Relaxed structures: B2NP

In B2NP, every P atom was replaced by As or Sb. Each began in the structure of B2NP, and the atoms and the lattice relaxed within its symmetry.

B2NAs (C2/m), relaxed in rev-vdW-DF2 (VASP):
{"group": "C2/m", "cell": {"a": 12.985, "b": 2.63, "c": 5.364, "beta": 106.8}, "sites": [["As", "4i", 0.0973, 0.5, 0.9361], ["B", "4i", 0.1687, 0.5, 0.6252], ["B", "4i", 0.1824, 0, 0.2439], ["N", "4i", 0.1475, 0, 0.4762]]}

B2NAs (C2/m), held on the lattice of B2NP, relaxed in rev-vdW-DF2 (VASP):
{"group": "C2/m", "cell": {"a": 14.402, "b": 2.832, "c": 5.047, "beta": 108.46}, "sites": [["As", "4i", 0.1037, 0.5, 0.3151], ["B", "4i", 0.1745, 0.5, 0.7375], ["B", "4i", 0.1831, 0, 0.1559], ["N", "4i", 0.1609, 0, 0.8609]]}
